Relaxed structures: Zr3S2Se4

In Zr3S2Se4, one S atom in 8 was replaced by N, P or As. All runs used one cell of 36 atoms, in which the atoms and the lattice relaxed.

Zr3S2Se4 (P-3m1), relaxed in r2SCAN+D3(BJ):
{"group": "P-3m1", "cell": {"a": 3.751, "c": 18.175}, "sites": [["S", "2d", "1/3", "2/3", 0.9181], ["Se", "2d", "1/3", "2/3", 0.2459], ["Se", "2d", "1/3", "2/3", 0.587], ["Zr", "1b", 0, 0, 0.5], ["Zr", "2c", 0, 0, 0.1575]]}

Zr3S2Se4 (P-3m1), relaxed in PBE+D3(BJ):
{"group": "P-3m1", "cell": {"a": 3.711, "c": 17.77}, "sites": [["S", "2d", "1/3", "2/3", 0.9207], ["Se", "2d", "1/3", "2/3", 0.2496], ["Se", "2d", "1/3", "2/3", 0.5904], ["Zr", "1b", 0, 0, 0.5], ["Zr", "2c", 0, 0, 0.1576]]}

N substituting for S in Zr3S2Se4 (P-3m1), 1 in 8, relaxed in r2SCAN+D3(BJ):
{"group": "P3m1", "cell": {"a": 7.458, "c": 18.024}, "sites": [["N", "1a", 0, 0, 0.1167], ["S", "1b", "1/3", "2/3", 0.919], ["S", "3d", 0.3325, 0.1663, 0.9196], ["S", "3d", 0.5001, 0.0003, 0.0801], ["Se", "1a", 0, 0, 0.4104], ["Se", "1a", 0, 0, 0.7528], ["Se", "1b", "1/3", "2/3", 0.2418], ["Se", "1b", "1/3", "2/3", 0.587], ["Se", "3d", 0.0013, 0.5006, 0.4101], ["Se", "3d", 0.334, 0.167, 0.5867], ["Se", "3d", 0.3398, 0.1699, 0.248], ["Se", "3d", 0.5003, 0.0007, 0.7532], ["Zr", "1c", "2/3", "1/3", 0.155], ["Zr", "1c", "2/3", "1/3", 0.4975], ["Zr", "1c", "2/3", "1/3", 0.8434], ["Zr", "3d", 0.1527, 0.3054, 0.1532], ["Zr", "3d", 0.1667, 0.3333, 0.8428], ["Zr", "3d", 0.1667, 0.3334, 0.4984]]}

N substituting for S in Zr3S2Se4 (P-3m1), 1 in 8, relaxed in PBE+D3(BJ):
{"group": "P3m1", "cell": {"a": 7.369, "c": 17.677}, "sites": [["N", "1a", 0, 0, 0.1143], ["S", "1b", "1/3", "2/3", 0.9216], ["S", "3d", 0.3326, 0.1663, 0.9222], ["S", "3d", 0.5003, 0.0007, 0.0772], ["Se", "1a", 0, 0, 0.4071], ["Se", "1a", 0, 0, 0.7492], ["Se", "1b", "1/3", "2/3", 0.2452], ["Se", "1b", "1/3", "2/3", 0.5909], ["Se", "3d", 0.0017, 0.5009, 0.4068], ["Se", "3d", 0.3342, 0.1671, 0.5907], ["Se", "3d", 0.3389, 0.1695, 0.2511], ["Se", "3d", 0.5003, 0.0006, 0.7496], ["Zr", "1c", "2/3", "1/3", 0.1554], ["Zr", "1c", "2/3", "1/3", 0.4974], ["Zr", "1c", "2/3", "1/3", 0.8433], ["Zr", "3d", 0.1538, 0.3075, 0.1525], ["Zr", "3d", 0.1666, 0.3332, 0.8428], ["Zr", "3d", 0.1667, 0.3333, 0.4988]]}

P substituting for S in Zr3S2Se4 (P-3m1), 1 in 8, spin-polarized, relaxed in r2SCAN+D3(BJ):
{"group": "P3m1", "cell": {"a": 7.501, "c": 18.018}, "sites": [["P", "1a", 0, 0, 0.0791], ["S", "1b", "1/3", "2/3", 0.9186], ["S", "3d", 0.3319, 0.166, 0.9191], ["S", "3d", 0.5009, 0.0018, 0.0816], ["Se", "1a", 0, 0, 0.4121], ["Se", "1a", 0, 0, 0.7533], ["Se", "1b", "1/3", "2/3", 0.2475], ["Se", "1b", "1/3", "2/3", 0.5874], ["Se", "3d", 0.0004, 0.5002, 0.4118], ["Se", "3d", 0.3338, 0.1669, 0.5873], ["Se", "3d", 0.3346, 0.1673, 0.2478], ["Se", "3d", 0.5005, 0.0011, 0.7538], ["Zr", "1c", "2/3", "1/3", 0.1568], ["Zr", "1c", "2/3", "1/3", 0.4993], ["Zr", "1c", "2/3", "1/3", 0.8439], ["Zr", "3d", 0.1646, 0.3291, 0.1571], ["Zr", "3d", 0.1666, 0.3333, 0.4996], ["Zr", "3d", 0.1667, 0.3334, 0.8426]]}

P substituting for S in Zr3S2Se4 (P-3m1), 1 in 8, spin-polarized, relaxed in PBE+D3(BJ):
{"group": "P3m1", "cell": {"a": 7.41, "c": 17.645}, "sites": [["P", "1a", 0, 0, 0.0757], ["S", "1b", "1/3", "2/3", 0.9214], ["S", "3d", 0.3306, 0.1653, 0.9222], ["S", "3d", 0.5011, 0.0021, 0.0785], ["Se", "1a", 0, 0, 0.4087], ["Se", "1a", 0, 0, 0.7496], ["Se", "1b", "1/3", "2/3", 0.2506], ["Se", "1b", "1/3", "2/3", 0.5914], ["Se", "3d", 0.0005, 0.5003, 0.4084], ["Se", "3d", 0.3339, 0.1669, 0.5911], ["Se", "3d", 0.3344, 0.1672, 0.2511], ["Se", "3d", 0.501, 0.002, 0.7504], ["Zr", "1c", "2/3", "1/3", 0.1567], ["Zr", "1c", "2/3", "1/3", 0.4994], ["Zr", "1c", "2/3", "1/3", 0.845], ["Zr", "3d", 0.1646, 0.3291, 0.1565], ["Zr", "3d", 0.1667, 0.3333, 0.4997], ["Zr", "3d", 0.1668, 0.3335, 0.8426]]}

As substituting for S in Zr3S2Se4 (P-3m1), 1 in 8, spin-polarized, relaxed in r2SCAN+D3(BJ):
{"group": "P3m1", "cell": {"a": 7.506, "c": 18.067}, "sites": [["As", "1a", 0, 0, 0.0731], ["S", "1b", "1/3", "2/3", 0.9179], ["S", "3d", 0.3316, 0.1658, 0.9184], ["S", "3d", 0.5008, 0.0016, 0.0824], ["Se", "1a", 0, 0, 0.4126], ["Se", "1a", 0, 0, 0.753], ["Se", "1b", "1/3", "2/3", 0.2486], ["Se", "1b", "1/3", "2/3", 0.5874], ["Se", "3d", 0.0003, 0.5001, 0.4124], ["Se", "3d", 0.3337, 0.1669, 0.5872], ["Se", "3d", 0.334, 0.167, 0.2479], ["Se", "3d", 0.5007, 0.0015, 0.7536], ["Zr", "1c", "2/3", "1/3", 0.1572], ["Zr", "1c", "2/3", "1/3", 0.4997], ["Zr", "1c", "2/3", "1/3", 0.8436], ["Zr", "3d", 0.1664, 0.3327, 0.1587], ["Zr", "3d", 0.1666, 0.3333, 0.4998], ["Zr", "3d", 0.1668, 0.3336, 0.8419]]}

As substituting for S in Zr3S2Se4 (P-3m1), 1 in 8, spin-polarized, relaxed in PBE+D3(BJ):
{"group": "P3m1", "cell": {"a": 7.419, "c": 17.67}, "sites": [["As", "1a", 0, 0, 0.0693], ["S", "1b", "1/3", "2/3", 0.9205], ["S", "3d", 0.3295, 0.1647, 0.9215], ["S", "3d", 0.5008, 0.0017, 0.0795], ["Se", "1a", 0, 0, 0.4093], ["Se", "1a", 0, 0, 0.749], ["Se", "1b", "1/3", "2/3", 0.2519], ["Se", "1b", "1/3", "2/3", 0.5912], ["Se", "3d", 0.0005, 0.5002, 0.4088], ["Se", "3d", 0.3339, 0.167, 0.5908], ["Se", "3d", 0.334, 0.167, 0.2514], ["Se", "3d", 0.5015, 0.003, 0.7502], ["Zr", "1c", "2/3", "1/3", 0.1571], ["Zr", "1c", "2/3", "1/3", 0.4997], ["Zr", "1c", "2/3", "1/3", 0.8452], ["Zr", "3d", 0.1665, 0.3329, 0.1584], ["Zr", "3d", 0.1667, 0.3333, 0.4999], ["Zr", "3d", 0.1669, 0.3339, 0.8416]]}
